Relaxed structures: In2PtBi2

Biaxial strain was applied to In2PtBi2 in the (001) plane. Positive strain is tensile. Indices refer to the conventional cell of the ordered crystal (C2/c). The atoms and the rest of the lattice relaxed, so that the only stress is the imposed one.

In2PtBi2 (C2/c), +1.2% biaxial strain in the (001) plane, relaxed in PBE (Quantum ESPRESSO):
{"group": "C2/c", "cell": {"a": 12.205, "b": 6.644, "c": 6.598, "beta": 90.72}, "sites": [["Bi", "8f", 0.1338, 0.4267, 0.4264], ["In", "8f", 0.1176, 0.0782, 0.0805], ["Pt", "4e", 0, 0.2482, 0.75]]}

In2PtBi2 (C2/c), +2.4% biaxial strain in the (001) plane, relaxed in PBE (Quantum ESPRESSO):
{"group": "C2/c", "cell": {"a": 12.35, "b": 6.723, "c": 6.49, "beta": 90.63}, "sites": [["Bi", "8f", 0.1345, 0.4266, 0.4249], ["In", "8f", 0.118, 0.0744, 0.0788], ["Pt", "4e", 0, 0.2496, 0.75]]}

In2PtBi2 (C2/c), +3.6% biaxial strain in the (001) plane, relaxed in PBE (Quantum ESPRESSO):
{"group": "C2/c", "cell": {"a": 12.495, "b": 6.802, "c": 6.362, "beta": 90.65}, "sites": [["Bi", "8f", 0.136, 0.4263, 0.4247], ["In", "8f", 0.1189, 0.0714, 0.077], ["Pt", "4e", 0, 0.2501, 0.75]]}

In2PtBi2 (C2/c), +3.6% biaxial strain in the (001) plane, other dimensions held, relaxed in PBE (Quantum ESPRESSO):
{"group": "C2/c", "cell": {"a": 12.495, "b": 6.802, "c": 6.672, "beta": 90.88}, "sites": [["Bi", "8f", 0.1308, 0.4321, 0.4286], ["In", "8f", 0.1165, 0.0744, 0.079], ["Pt", "4e", 0, 0.2473, 0.75]]}
